Relaxed structures: CuInGaTe4

In CuInGaTe4, every In atom was replaced by Al or Sc. Each began in the structure of CuInGaTe4, and the atoms and the lattice relaxed within its symmetry.

CuInGaTe4 (P222), relaxed in LDA (SIESTA):
{"group": "P222", "cell": {"a": 5.84, "b": 5.846, "c": 6.069}, "sites": [["Cu", "1a", 0, 0, 0], ["Ga", "1g", 0, 0.5, 0.5], ["In", "1f", 0.5, 0, 0.5], ["Te", "4u", 0.2559, 0.2776, 0.2144]]}

CuAlGaTe4 (P222), relaxed in PBEsol (GPAW):
{"group": "P222", "cell": {"a": 5.678, "b": 5.683, "c": 6.184}, "sites": [["Al", "1f", 0.5, 0, 0.5], ["Cu", "1a", 0, 0, 0], ["Ga", "1g", 0, 0.5, 0.5], ["Te", "4u", 0.2661, 0.2649, 0.2273]]}

CuAlGaTe4 (P222), relaxed in LDA (SIESTA):
{"group": "P222", "cell": {"a": 5.664, "b": 5.685, "c": 6.122}, "sites": [["Al", "1f", 0.5, 0, 0.5], ["Cu", "1a", 0, 0, 0], ["Ga", "1g", 0, 0.5, 0.5], ["Te", "4u", 0.2682, 0.2666, 0.2264]]}

CuScGaTe4 (P222), relaxed in PBEsol (GPAW):
{"group": "P222", "cell": {"a": 5.282, "b": 6.365, "c": 6.376}, "sites": [["Cu", "1a", 0, 0, 0], ["Ga", "1f", 0.5, 0, 0.5], ["Sc", "1g", 0, 0.5, 0.5], ["Te", "4u", 0.2646, 0.244, 0.7736]]}
